Relaxed structures from a DFT study of Cu on Y's site in YF3 (Pnma)

They can include metastable forms and reference structures, such as a clean host or a free molecule. Learned potentials proposed many of the starting structures, and made any amorphous part.

A periodic cell (CuF72Y23, charge +1, net moment 3 μB), relaxed in DD-RSH-CAM:
96
Lattice="6.3732 -6.8609 4.3766 -6.3732 -6.8609 -4.3766 6.3732 0 -8.7532" pbc="T T T"
Y 2.355 -8.597 -10.678
F 1.049 -7.328 -9.305
F 2.952 -5.174 -9.212
Y 5.527 -8.47 -9.017
Y 5.398 -1.771 -8.95
Y 0.807 -5.171 -8.46
F 3.376 -8.581 -8.352
F 5.724 -10.829 -8.176
F 5.336 -6.387 -8.22
F 5.301 -3.89 -8.23
F -1.051 -6.48 -8.131
F 8.304 -10.822 -7.267
F 2.175 -10.765 -7.1
F 2.159 -6.44 -7.103
F 8.541 -6.383 -7.113
F 2.133 -3.89 -7.092
F 8.584 -3.878 -7.102
F 0.164 -8.588 -6.981
F 6.547 -8.53 -7.029
F 6.551 -1.758 -6.992
Y 4.114 -12.09 -6.86
Y 4.026 -5.159 -6.785
Y 2.352 -8.6 -6.332
Y 8.673 -8.536 -6.313
Y 2.309 -1.743 -6.301
F 6.231 -5.131 -6.172
F 4.27 -9.863 -6.092
F -0.214 -5.139 -6.128
F -2.209 -7.3 -5.982
F 4.24 -7.308 -6.034
F 4.224 -3.007 -6.041
F 4.186 -0.497 -5.983
F 6.057 -12.088 -5.929
F 7.391 -9.867 -4.977
F 1.031 -9.848 -4.955
F 1.014 -7.296 -4.917
F 7.402 -7.292 -4.941
F 0.982 -2.985 -4.861
F 7.436 -3.009 -4.92
F 3.08 -12.045 -4.775
F -5.154 -7.068 -4.768
F 3.007 -5.129 -4.77
F 9.462 -5.136 -4.76
Y 5.54 -8.6 -4.658
Y 5.552 -1.728 -4.656
Y -0.837 -8.579 -4.64
Y 0.903 -12.014 -4.211
Y 7.24 -5.152 -4.112
Y 0.792 -5.15 -4.114
F -3.006 -8.65 -3.978
F 3.352 -8.572 -4.031
F 9.637 -8.622 -3.977
F 3.351 -1.786 -3.971
F 5.351 -3.884 -3.85
F 5.311 -10.713 -3.786
F 11.61 -6.587 -3.823
F -1.108 -6.404 -3.844
F 5.34 -6.433 -3.839
F -1.113 -3.864 -3.803
F -0.948 -10.76 -3.725
F -4.159 -6.56 -2.871
F 2.144 -10.702 -2.815
F 2.165 -6.407 -2.769
F 2.117 -13.336 -2.748
F 8.523 -6.445 -2.728
F 2.133 -3.887 -2.713
F 6.531 -8.597 -2.614
F 0.163 -8.524 -2.61
Y 3.995 -12.007 -2.506
Y 4.045 -5.153 -2.482
Y -2.412 -5.193 -2.43
F 0.169 -1.612 -2.429
Y 2.377 -8.504 -2.043
Y 2.407 -1.8 -1.993
F 6.214 -5.156 -1.795
F -0.183 -5.132 -1.794
F -2.3 -3.041 -1.654
F 4.266 -3.023 -1.651
F -2.08 -9.879 -1.562
F 4.177 -9.829 -1.625
F -2.141 -7.303 -1.635
F 4.239 -7.282 -1.611
F 0.097 -11.994 -1.467
F 1.109 -9.716 -0.624
F 7.378 -7.33 -0.551
F 1.051 -7.247 -0.577
F 2.697 -11.873 -0.535
F 1.035 -2.893 -0.504
F 3.04 -5.127 -0.432
Y 5.49 -8.572 -0.198
Cu 1.005 -11.389 -0.005
Y 0.863 -5.108 0.253
F 3.338 -8.569 0.45
F 5.411 -6.392 0.66
Y 4.056 -5.149 1.974
F 4.193 -7.33 2.735

A periodic cell (CuF72Y23, net moment 2 μB), relaxed in DD-RSH-CAM:
96
Lattice="6.3732 -6.8609 4.3766 -6.3732 -6.8609 -4.3766 6.3732 0 -8.7532" pbc="T T T"
F 2.266 -6.502 -11.468
Y 2.344 -8.56 -10.686
F 1.04 -7.317 -9.262
F 2.996 -5.163 -9.141
Y 5.547 -8.504 -9.005
Y 5.546 -1.678 -8.971
Y 0.811 -5.165 -8.445
F 3.395 -8.57 -8.322
F 5.717 -10.838 -8.173
F 5.356 -6.398 -8.2
F 5.324 -3.873 -8.216
F -1.061 -6.467 -8.129
F 8.306 -10.86 -7.301
F 2.177 -10.741 -7.097
F 2.158 -6.43 -7.086
F 8.555 -6.392 -7.101
F 2.135 -3.872 -7.103
F 8.581 -3.877 -7.091
F 0.152 -8.573 -6.958
F 6.568 -8.535 -7.007
F 6.526 -1.762 -6.92
Y 4.107 -12.067 -6.849
Y 4.028 -5.131 -6.808
Y 2.355 -8.582 -6.32
Y 8.72 -8.54 -6.289
Y 2.326 -1.729 -6.312
F 6.229 -5.127 -6.155
F 4.281 -9.841 -6.093
F -0.207 -5.149 -6.139
F -2.224 -7.27 -5.966
F 4.245 -7.291 -6.029
F 4.21 -3.003 -6.016
F 4.184 -0.475 -5.974
F 6.051 -12.065 -5.906
F 7.411 -9.864 -4.976
F 1.031 -9.838 -4.956
F 1.022 -7.289 -4.909
F 7.412 -7.285 -4.935
F 0.977 -3.006 -4.925
F 7.44 -2.995 -4.896
F 3.076 -12.002 -4.798
F 3.01 -5.133 -4.779
F 9.447 -5.13 -4.763
Y 5.547 -8.584 -4.664
Y -0.851 -8.569 -4.646
Y 5.53 -1.721 -4.64
Y 0.893 -12.008 -4.212
Y 0.796 -5.133 -4.108
Y 7.234 -5.131 -4.105
F 3.354 -8.564 -4.03
F 9.683 -8.583 -3.978
F 3.338 -1.748 -3.953
F -2.963 -8.643 -3.911
F 5.32 -10.699 -3.783
F 11.611 -6.519 -3.794
F -1.095 -6.415 -3.831
F 5.342 -6.415 -3.835
F -1.138 -3.907 -3.844
F 5.346 -3.864 -3.836
F -0.959 -10.751 -3.744
F 2.135 -13.295 -2.827
F 2.146 -10.689 -2.827
F 2.162 -6.402 -2.76
F 8.52 -6.423 -2.732
F 2.133 -3.875 -2.737
F 6.534 -8.586 -2.638
F 0.173 -8.539 -2.616
F 0.117 -1.791 -2.616
Y 3.988 -12.007 -2.508
Y 4.027 -5.113 -2.478
Y -2.395 -5.193 -2.392
Y 2.366 -8.511 -2.029
Y 2.307 -1.715 -1.924
F -0.171 -5.156 -1.797
F 6.207 -5.133 -1.797
F -2.293 -3.045 -1.664
F 4.164 -9.842 -1.632
F -2.096 -7.315 -1.598
F 4.229 -7.279 -1.628
F 4.226 -2.992 -1.628
F 0.042 -11.957 -1.532
F -2.086 -9.882 -1.542
F 2.657 -11.967 -0.573
F 1.115 -9.765 -0.631
F 1.058 -7.275 -0.567
F 7.37 -7.321 -0.584
F 1.034 -0.578 -0.568
F 1.044 -3.046 -0.535
F 3.053 -5.143 -0.419
Y 5.498 -8.59 -0.238
Cu 0.982 -11.465 -0.037
Y 0.863 -5.122 0.264
F 3.338 -8.57 0.441
F 5.411 -6.392 0.642
Y 4.065 -5.135 1.973
F 4.23 -7.308 2.728

A periodic cell (CuF72Y23, charge -1, net moment 1 μB), relaxed in DD-RSH-CAM:
96
Lattice="6.3732 -6.8609 4.3766 -6.3732 -6.8609 -4.3766 6.3732 0 -8.7532" pbc="T T T"
F 2.257 -6.476 -11.412
Y 2.349 -8.535 -10.682
F 1.032 -7.304 -9.262
F 3.056 -5.141 -9.099
Y 5.516 -8.66 -8.981
Y 5.518 -1.622 -8.982
Y 0.849 -5.14 -8.489
F 3.329 -8.56 -8.332
F 5.175 -10.668 -8.208
F 5.353 -6.424 -8.17
F 5.353 -3.858 -8.17
F -1.026 -6.444 -8.135
F 8.487 -6.424 -7.155
F 8.487 -3.858 -7.155
F 2.156 -10.725 -7.122
F 2.144 -6.418 -7.086
F 2.144 -3.863 -7.086
F 8.63 -10.667 -7.035
F 0.149 -8.586 -6.953
Y 4.095 -12.001 -6.853
F 6.521 -8.59 -6.948
F 6.521 -1.691 -6.948
Y 4.026 -5.141 -6.825
Y 2.338 -8.575 -6.307
Y 8.721 -8.608 -6.306
Y 2.337 -1.706 -6.306
F -0.172 -5.141 -6.109
F 6.191 -5.141 -6.127
F 4.197 -9.815 -5.966
F -2.162 -7.287 -5.999
F 4.207 -7.287 -5.994
F 4.206 -2.994 -5.994
F 4.197 -0.467 -5.967
F 6.045 -12.002 -5.92
F -5.325 -7.119 -4.952
F 1.041 -9.856 -4.929
F 7.405 -9.838 -4.885
F 1.029 -7.303 -4.911
F 7.399 -7.299 -4.925
F 9.318 -5.141 -4.877
F 1.028 -2.979 -4.911
F 7.399 -2.982 -4.925
F 3.032 -12.002 -4.77
F -3.318 -5.141 -4.794
F 3.02 -5.141 -4.752
Y -0.846 -8.573 -4.632
Y 5.529 -8.569 -4.631
Y 5.53 -1.713 -4.63
Y 0.844 -12.001 -4.163
Y 0.821 -5.141 -4.082
Y 7.221 -5.14 -4.115
F -3.034 -8.579 -3.992
F 9.702 -8.582 -3.956
F -1.051 -10.729 -3.876
F 3.342 -8.566 -3.927
F 3.342 -1.715 -3.927
F 5.347 -10.699 -3.758
F 11.548 -6.474 -3.832
F -1.037 -6.428 -3.813
F 5.33 -6.417 -3.822
F -1.037 -3.854 -3.812
F 5.33 -3.865 -3.822
F 2.147 -13.254 -2.732
F 2.147 -10.75 -2.732
F 2.132 -6.422 -2.715
F 8.53 -6.417 -2.745
F 2.132 -3.86 -2.715
F 0.185 -8.632 -2.611
F 6.522 -8.556 -2.577
F 0.185 -1.65 -2.612
Y 4.053 -12.001 -2.473
Y 4.012 -5.141 -2.465
Y -2.399 -5.141 -2.442
F -0.201 -12.002 -1.882
Y 2.34 -8.593 -1.907
Y 2.34 -1.69 -1.907
F -0.147 -5.141 -1.776
F 6.209 -5.141 -1.798
F -2.18 -9.859 -1.685
F 4.211 -9.855 -1.622
F -2.085 -7.338 -1.603
F 4.214 -7.298 -1.647
F 4.214 -2.983 -1.648
F -2.086 -2.943 -1.603
F 1.048 -10.025 -0.576
F 7.414 -7.286 -0.553
Cu 1.113 -12.002 -0.487
F 1.014 -7.383 -0.542
F 1.014 -2.898 -0.542
F 3.003 -5.141 -0.43
Y 5.527 -8.57 -0.256
Y 0.812 -5.141 0.248
F 3.34 -8.563 0.385
F 5.322 -6.413 0.501
Y 3.981 -5.14 1.89
F 4.193 -7.284 2.691

A periodic cell (CuF72Y23, charge -2), relaxed in DD-RSH-CAM:
96
Lattice="6.3732 -6.8609 4.3766 -6.3732 -6.8609 -4.3766 6.3732 0 -8.7532" pbc="T T T"
F 2.219 -6.482 -11.433
Y 2.346 -8.538 -10.691
F 1.019 -7.304 -9.269
F 3.026 -5.141 -9.128
Y 5.528 -8.63 -8.986
Y 5.528 -1.652 -8.986
Y 0.83 -5.141 -8.483
F 3.316 -8.553 -8.333
F 5.177 -10.652 -8.193
F 5.333 -6.418 -8.171
F 5.333 -3.864 -8.171
F -1.036 -6.444 -8.124
F 2.166 -10.723 -7.131
F 8.592 -10.66 -7.056
F 2.144 -6.42 -7.1
F 8.502 -6.423 -7.147
F 2.145 -3.861 -7.1
F 8.501 -3.859 -7.147
F 0.159 -8.596 -6.963
F 6.508 -8.554 -6.929
F 6.508 -1.728 -6.93
Y 4.094 -12.001 -6.848
Y 4.019 -5.141 -6.839
Y 2.347 -8.584 -6.299
Y 8.719 -8.604 -6.314
Y 2.348 -1.698 -6.297
F -0.147 -5.141 -6.124
F 6.188 -5.141 -6.123
F 4.2 -9.822 -5.962
F -2.148 -7.321 -6.005
F 4.208 -7.287 -5.999
F 4.208 -2.995 -5.999
F 4.203 -0.459 -5.965
F 6.048 -12.001 -5.926
F 1.04 -9.861 -4.927
F 7.392 -9.839 -4.892
F 1.048 -7.303 -4.94
F 7.403 -7.295 -4.918
F 9.326 -5.141 -4.865
F 1.047 -2.979 -4.94
F 7.403 -2.986 -4.919
F 3.002 -12.003 -4.789
F 3.024 -5.141 -4.781
F -3.092 -5.141 -4.732
Y -0.842 -8.578 -4.65
Y 5.528 -8.574 -4.632
Y 5.528 -1.708 -4.634
Y 0.827 -12.002 -4.066
Y 0.831 -5.141 -4.091
Y 7.224 -5.141 -4.109
F -3.02 -8.599 -3.983
F 9.691 -8.589 -3.955
F 3.34 -1.723 -3.953
F -1.089 -10.713 -3.911
F 3.343 -8.557 -3.948
F 11.554 -6.487 -3.818
F -0.994 -6.444 -3.818
F 5.336 -6.416 -3.825
F 5.336 -3.866 -3.825
F -0.994 -3.838 -3.818
F 5.338 -10.699 -3.747
F 8.54 -6.419 -2.753
F 2.173 -13.282 -2.725
F 2.174 -10.721 -2.726
F 0.184 -8.589 -2.662
F 2.148 -6.412 -2.743
F 2.148 -3.87 -2.744
F 0.183 -1.692 -2.661
F 6.533 -8.546 -2.586
Y -2.421 -5.14 -2.52
Y 4.024 -12.001 -2.402
Y 4.03 -5.141 -2.449
F -0.192 -12 -2.001
Y 2.322 -8.578 -1.9
Y 2.322 -1.704 -1.901
F -0.173 -5.141 -1.795
F 6.217 -5.141 -1.788
F -2.171 -9.846 -1.675
F 4.212 -7.29 -1.668
F 4.212 -2.991 -1.669
F 4.226 -9.821 -1.627
F -2.102 -7.326 -1.619
F -2.102 -2.955 -1.618
F 1.023 -9.741 -0.561
F 1.003 -7.258 -0.576
F 1.003 -3.024 -0.577
F 1.024 -0.541 -0.561
F 7.413 -7.281 -0.55
F 2.998 -5.14 -0.444
Y 5.531 -8.564 -0.273
Cu 0.938 -12.008 0.025
Y 0.815 -5.141 0.24
F 3.353 -8.544 0.393
F 5.285 -6.43 0.468
Y 4.024 -5.14 1.911
F 4.202 -7.296 2.703

A periodic cell (CuF72Y23, charge -3, net moment 1 μB), relaxed in DD-RSH-CAM:
96
Lattice="6.3732 -6.8609 4.3766 -6.3732 -6.8609 -4.3766 6.3732 0 -8.7532" pbc="T T T"
F 2.242 -6.509 -11.388
Y 2.366 -8.548 -10.663
F 0.975 -7.295 -9.28
F 3.034 -5.141 -9.105
Y 5.546 -8.55 -8.982
Y 5.544 -1.734 -8.981
Y 0.809 -5.14 -8.496
F 3.224 -8.456 -8.405
F 5.353 -6.404 -8.173
F 5.353 -3.878 -8.173
F -1.031 -6.444 -8.096
F 4.951 -10.335 -7.991
F 2.142 -10.715 -7.126
F 2.123 -6.408 -7.108
F 8.589 -6.411 -7.107
F 2.123 -3.874 -7.107
F 8.59 -3.871 -7.106
F 8.616 -10.634 -7.01
F 0.144 -8.608 -6.976
Y 4.077 -12.002 -6.907
F 6.538 -8.489 -6.911
Y 4.01 -5.141 -6.863
F 6.539 -1.793 -6.912
Y 2.33 -8.571 -6.337
Y 8.74 -8.595 -6.286
Y 2.33 -1.711 -6.336
F -0.137 -5.141 -6.112
F 6.196 -5.141 -6.132
F -2.126 -7.335 -5.984
F 4.199 -7.287 -6.044
F 4.199 -2.995 -6.044
F 5.989 -12.001 -5.914
F 4.104 -9.803 -5.829
F 4.104 -0.479 -5.829
F 1.053 -9.848 -4.952
F 1.049 -7.306 -4.966
F 1.049 -2.976 -4.966
F 3.029 -12.002 -4.852
F 7.349 -9.847 -4.903
F 7.397 -7.287 -4.901
F 7.397 -2.995 -4.901
F 3.02 -5.141 -4.809
F 9.313 -5.141 -4.798
F -3.021 -5.141 -4.72
Y -0.839 -8.59 -4.637
Y 5.506 -8.569 -4.632
Y 5.506 -1.713 -4.632
Y 0.898 -12.001 -4.19
Y 0.829 -5.141 -4.086
Y 7.207 -5.141 -4.11
F 9.598 -8.686 -4.028
F -3.008 -8.596 -3.971
F -1.082 -10.706 -3.932
F 3.36 -8.481 -3.903
F 5.312 -6.413 -3.855
F 5.312 -3.869 -3.855
F 3.359 -1.8 -3.904
F -0.972 -6.45 -3.813
F -0.971 -3.831 -3.814
F 5.342 -10.698 -3.719
F 11.327 -6.807 -3.613
F 2.253 -13.308 -2.781
F 2.256 -10.694 -2.783
F 2.144 -6.417 -2.772
F 2.143 -3.864 -2.771
F 0.224 -8.562 -2.681
F 8.516 -6.428 -2.75
F 0.224 -1.72 -2.679
F 6.517 -8.534 -2.599
Y -2.43 -5.14 -2.543
Y 4.006 -5.14 -2.47
Y 4.039 -12.001 -2.377
F 0.067 -11.994 -2.247
Y 2.344 -8.575 -1.896
F 6.224 -5.141 -1.855
Y 2.344 -1.706 -1.896
F -0.154 -5.141 -1.787
F -2.101 -9.801 -1.658
F 4.219 -7.276 -1.664
F 4.218 -3.004 -1.667
F 4.248 -9.806 -1.607
F -2.056 -7.294 -1.631
F -2.055 -2.988 -1.63
F 1.01 -9.68 -0.56
F 7.427 -7.294 -0.576
F 1.047 -7.221 -0.562
F 1.047 -3.058 -0.561
F 1.008 -0.598 -0.561
F 2.943 -5.141 -0.548
Y 5.536 -8.552 -0.259
Cu 0.415 -12.017 -0.097
Y 0.892 -5.14 0.28
F 3.367 -8.546 0.407
F 5.294 -6.436 0.45
Y 4.213 -5.141 2.088
F 4.271 -7.341 2.719

A periodic cell (CuF72Y23, charge -4), relaxed in DD-RSH-CAM:
96
Lattice="6.3732 -6.8609 4.3766 -6.3732 -6.8609 -4.3766 6.3732 0 -8.7532" pbc="T T T"
F 2.304 -6.485 -11.346
Y 2.38 -8.531 -10.678
F 0.997 -7.296 -9.276
F 3.06 -5.125 -9.106
Y 5.569 -8.543 -9.002
Y 5.598 -1.584 -9.045
Y 0.805 -5.133 -8.538
F 3.239 -8.448 -8.435
F 5.343 -6.37 -8.197
F 5.355 -3.823 -8.165
F 4.986 -10.316 -7.988
F -0.956 -6.444 -8.014
F 2.153 -10.69 -7.181
Y 4.115 -12.104 -7.061
F 2.121 -6.403 -7.136
F 8.568 -6.38 -7.13
F 2.087 -3.895 -7.116
F 8.594 -3.848 -7.108
F 8.666 -10.66 -7.019
F 0.154 -8.629 -6.978
F 6.504 -8.413 -6.963
Y 3.997 -5.104 -6.904
F 6.556 -1.7 -6.947
Y 2.34 -8.576 -6.377
Y 8.678 -8.624 -6.364
F -0.128 -5.105 -6.081
F 6.176 -5.114 -6.15
F 4.176 -2.924 -6.073
F 4.18 -7.25 -6.045
F 5.913 -12.141 -5.901
F 4.103 -9.758 -5.851
F -2.094 -7.332 -5.934
F 3.94 -0.392 -5.503
F 7.154 -9.931 -5.084
F 1.088 -7.304 -4.983
F 1.139 -2.907 -4.987
F 1.081 -9.838 -4.946
F 7.347 -7.266 -4.933
F 7.38 -2.975 -4.942
F 3.013 -11.907 -4.797
F 3.044 -5.112 -4.835
F 9.283 -5.138 -4.825
F -2.911 -5.112 -4.702
Y -0.793 -8.589 -4.612
Y 5.475 -8.555 -4.645
Y 5.493 -1.674 -4.624
F 9.212 -8.964 -4.278
Y 0.936 -11.984 -4.173
Y 0.888 -5.124 -4.124
Y 7.179 -5.108 -4.133
F -1.068 -10.709 -3.924
F -2.93 -8.612 -3.923
F 3.384 -8.475 -3.861
F 5.317 -3.856 -3.862
F -0.894 -6.441 -3.791
F 5.303 -6.387 -3.844
F -0.869 -3.796 -3.813
F 5.332 -10.709 -3.709
F 3.506 -1.894 -3.729
F 10.609 -7.454 -3.319
F 2.27 -13.313 -2.769
F 2.186 -6.415 -2.781
F 8.432 -6.358 -2.766
F 2.159 -3.875 -2.759
F 2.288 -10.661 -2.724
F 0.26 -8.575 -2.655
F 6.544 -8.531 -2.652
F 0.263 -1.641 -2.636
Y -2.362 -5.115 -2.534
Y 4.055 -11.993 -2.381
Y 4.028 -5.128 -2.448
F 0.102 -11.845 -2.221
Y 8.762 -8.491 -2.163
Y 2.414 -1.736 -1.873
Y 2.388 -8.567 -1.848
F -0.136 -5.13 -1.768
F 6.219 -5.11 -1.83
F -1.966 -2.966 -1.678
F -2.086 -9.838 -1.635
F 4.312 -9.781 -1.599
F -2.011 -7.309 -1.65
F 4.277 -7.246 -1.634
F 4.256 -3.035 -1.602
F 7.443 -7.263 -0.614
F 1.058 -7.189 -0.572
F 1.06 -3.053 -0.573
F 1.044 -9.642 -0.506
F 2.952 -5.141 -0.539
F 1.215 -0.644 -0.487
Y 5.617 -8.542 -0.264
Cu -0.096 -12.441 -0.139
Y 0.882 -5.105 0.283
F 3.393 -8.536 0.366
F 5.343 -6.443 0.529
Y 4.238 -5.173 2.116
F 4.154 -7.379 2.699

A periodic cell (CuF72Y23, charge -3, net moment 1 μB), relaxed in DD-RSH-CAM:
96
Lattice="6.3732 -6.8609 4.3766 -6.3732 -6.8609 -4.3766 6.3732 0 -8.7532" pbc="T T T"
F 2.24 -6.507 -11.379
Y 2.367 -8.55 -10.66
F 0.976 -7.298 -9.277
F 3.036 -5.141 -9.101
Y 5.552 -8.545 -8.975
Y 5.55 -1.738 -8.974
Y 0.809 -5.14 -8.505
F 3.233 -8.476 -8.4
F 5.355 -6.402 -8.171
F 5.354 -3.88 -8.171
F -1.035 -6.441 -8.1
F 5.006 -10.365 -7.985
F 2.132 -10.712 -7.123
F 2.119 -6.408 -7.112
F 8.593 -6.414 -7.098
F 2.119 -3.873 -7.112
F 8.592 -3.866 -7.097
F 8.613 -10.635 -7.002
F 0.138 -8.608 -6.977
Y 4.059 -12.001 -6.898
F 6.537 -8.487 -6.909
Y 4.008 -5.141 -6.867
F 6.538 -1.794 -6.909
Y 2.324 -8.565 -6.34
Y 8.74 -8.592 -6.284
Y 2.324 -1.715 -6.341
F -0.145 -5.14 -6.106
F 6.192 -5.14 -6.129
F -2.124 -7.335 -5.979
F 4.193 -7.285 -6.044
F 4.193 -2.995 -6.045
F 5.987 -12.002 -5.921
F 4.101 -9.799 -5.846
F 4.099 -0.481 -5.842
F 1.052 -9.845 -4.955
F 1.044 -7.306 -4.968
F 1.044 -2.974 -4.968
F 3.025 -12.001 -4.869
F 7.348 -9.845 -4.901
F 7.393 -7.287 -4.897
F 7.393 -2.993 -4.896
F 3.016 -5.14 -4.809
F 9.311 -5.139 -4.782
F -3.022 -5.14 -4.712
Y -0.843 -8.592 -4.629
Y 5.502 -8.568 -4.636
Y 5.502 -1.713 -4.636
Y 0.901 -12 -4.202
Y 0.824 -5.141 -4.083
Y 7.201 -5.14 -4.112
F 9.605 -8.668 -4.025
F -3.01 -8.591 -3.967
F -1.08 -10.703 -3.935
F 3.366 -8.483 -3.9
F 5.304 -6.413 -3.856
F 5.304 -3.867 -3.857
F 3.364 -1.797 -3.9
F -0.973 -6.452 -3.805
F -0.972 -3.83 -3.805
F 5.338 -10.701 -3.724
F 11.374 -6.782 -3.606
F 2.262 -13.308 -2.79
F 2.268 -10.691 -2.792
F 2.141 -6.423 -2.778
F 2.139 -3.858 -2.777
F 0.228 -8.564 -2.68
F 8.506 -6.43 -2.748
F 0.228 -1.718 -2.678
F 6.513 -8.534 -2.602
Y -2.43 -5.14 -2.537
Y 3.997 -5.14 -2.472
Y 4.037 -12.001 -2.367
F 0.093 -11.983 -2.259
Y 2.345 -8.579 -1.895
F 6.219 -5.14 -1.864
Y 2.344 -1.701 -1.895
F -0.15 -5.141 -1.785
F 4.216 -7.274 -1.66
F 4.214 -3.004 -1.665
F -2.098 -9.796 -1.647
F 4.251 -9.805 -1.602
F -2.055 -7.298 -1.623
F -2.054 -2.985 -1.623
F 1.008 -9.693 -0.562
F 7.425 -7.296 -0.58
F 1.048 -7.228 -0.559
F 2.925 -5.14 -0.569
F 1.048 -3.052 -0.558
F 1.005 -0.586 -0.563
Y 5.531 -8.55 -0.251
Cu 0.345 -12.011 -0.13
Y 0.898 -5.141 0.29
F 3.365 -8.55 0.411
F 5.302 -6.439 0.453
Y 4.231 -5.14 2.096
F 4.274 -7.347 2.73

A periodic cell (CuF72Y23, charge +4, net moment 6 μB), relaxed in DD-RSH-CAM:
96
Lattice="6.3732 -6.8609 4.3766 -6.3732 -6.8609 -4.3766 6.3732 0 -8.7532" pbc="T T T"
F 1.951 -6.384 -11.449
Y 2.316 -8.608 -10.657
F 1.032 -7.279 -9.267
Y 5.49 -8.496 -9.083
F 3.001 -5.125 -9.076
Y 5.531 -1.746 -8.968
F 3.305 -8.567 -8.433
Y 0.832 -5.112 -8.37
F -1.06 -6.362 -8.276
F 5.342 -6.405 -8.313
F 5.341 -3.883 -8.268
F 5.74 -10.839 -8.244
F 5.582 -13.242 -8.046
Cu 7.01 -12.084 -7.669
F 8.368 -10.882 -7.222
F 2.054 -10.766 -7.116
F 6.55 -8.572 -7.055
F 2.083 -6.369 -7.054
F 8.502 -6.408 -7.076
F 8.489 -3.875 -7.094
F 2.118 -3.776 -7.08
Y 3.924 -12.011 -6.954
F 0.092 -8.544 -7.001
F 6.531 -1.726 -6.956
Y 4.023 -5.11 -6.845
Y 2.24 -8.56 -6.41
F 4.211 -9.874 -6.281
Y 8.74 -8.492 -6.185
F 4.178 -7.291 -6.206
F 6.184 -5.182 -6.199
F -0.232 -5.1 -6.233
Y 2.445 -1.707 -6.212
F -2.198 -7.295 -6.084
F 4.275 -2.961 -6.073
F 4.229 -0.383 -6.052
F 6.183 -11.933 -6.049
F 0.989 -9.822 -4.977
F 7.406 -9.826 -4.954
Y 5.471 -8.572 -5.02
F 0.876 -2.94 -5.005
F 3.078 -11.926 -4.854
F -5.22 -7.323 -4.92
F 0.969 -7.301 -4.895
F 7.353 -7.306 -4.911
F 7.393 -2.999 -4.911
F 3.001 -5.105 -4.834
F 9.449 -5.153 -4.726
Y 5.558 -1.698 -4.669
Y -0.894 -8.571 -4.631
F -2.948 -5.445 -4.646
Y 0.863 -12.004 -4.353
F 3.34 -8.598 -4.194
Y 0.801 -5.11 -4.198
Y 7.141 -5.149 -4.156
F 3.309 -1.72 -4.076
F 5.333 -10.574 -3.855
F -3.003 -8.577 -3.908
F 9.725 -8.516 -3.939
F 5.282 -6.524 -3.861
F -1.131 -6.367 -3.852
F 5.289 -3.882 -3.884
F -0.933 -10.78 -3.7
F -1.087 -3.862 -3.735
F 2.133 -13.286 -2.92
F 2.042 -10.73 -2.77
F 2.153 -6.372 -2.81
F 2.119 -3.84 -2.806
Y 3.994 -11.97 -2.69
F 6.239 -8.601 -2.68
F 8.458 -6.446 -2.721
F 0.128 -8.633 -2.496
Y 3.997 -5.122 -2.514
F 0.122 -1.71 -2.495
Y 2.392 -8.463 -2.218
Y -2.281 -5.126 -2.245
Y 2.369 -1.746 -2.027
F 6.157 -5.153 -1.883
F -0.121 -5.178 -1.784
F -2.212 -7.284 -1.677
F -2.128 -9.919 -1.581
F 4.107 -9.86 -1.624
F 4.202 -7.299 -1.574
F -2.23 -2.982 -1.592
F 4.205 -3.008 -1.628
F 1.13 -12.373 -0.689
F 7.236 -7.347 -0.712
F 1.509 -10.021 -0.629
F 1.097 -7.411 -0.581
F 1.07 -2.948 -0.536
F 3.062 -5.145 -0.373
Y 5.392 -8.572 -0.032
Y 0.859 -5.155 0.235
F 3.301 -8.604 0.585
F 5.454 -6.365 0.749
Y 3.931 -5.12 1.863
F 4.268 -7.222 2.827
